Relaxed structures: Cu2ZnGeSe4

In Cu2ZnGeSe4, one Zn atom in 4 was replaced by B or Al. All runs used one cell of 32 atoms, in which the atoms and the lattice relaxed.

B substituting for Zn in Cu2ZnGeSe4 (I-4), 1 in 4, relaxed in PBEsol (GPAW):
{"group": "I-4", "cell": {"a": 7.847, "c": 21.912}, "sites": [["B", "2b", 0, 0, 0.5], ["Cu", "4e", 0, 0, 0.2423], ["Cu", "4f", 0, 0.5, 0.0007], ["Cu", "8g", 0.2401, 0.2418, 0.3776], ["Ge", "8g", 0.2419, 0.7523, 0.3768], ["Se", "8g", 0.0048, 0.2398, 0.3095], ["Se", "8g", 0.0059, 0.7457, 0.0623], ["Se", "8g", 0.0062, 0.2538, 0.8173], ["Se", "8g", 0.0067, 0.7742, 0.5529], ["Zn", "2a", 0, 0, 0], ["Zn", "2c", 0, 0.5, 0.25], ["Zn", "2d", 0, 0.5, 0.75]]}

Al substituting for Zn in Cu2ZnGeSe4 (I-4), 1 in 4, relaxed in PBEsol (GPAW):
{"group": "I-4", "cell": {"a": 7.921, "c": 22.158}, "sites": [["Al", "2b", 0, 0, 0.5], ["Cu", "4e", 0, 0, 0.2483], ["Cu", "4f", 0, 0.5, 0.0018], ["Cu", "8g", 0.2471, 0.2508, 0.3749], ["Ge", "8g", 0.2459, 0.2515, 0.1261], ["Se", "8g", 0.0048, 0.7461, 0.5615], ["Se", "8g", 0.005, 0.2442, 0.3112], ["Se", "8g", 0.0053, 0.7466, 0.0622], ["Se", "8g", 0.0059, 0.2472, 0.8129], ["Zn", "2a", 0, 0, 0], ["Zn", "2c", 0, 0.5, 0.25], ["Zn", "2d", 0, 0.5, 0.75]]}
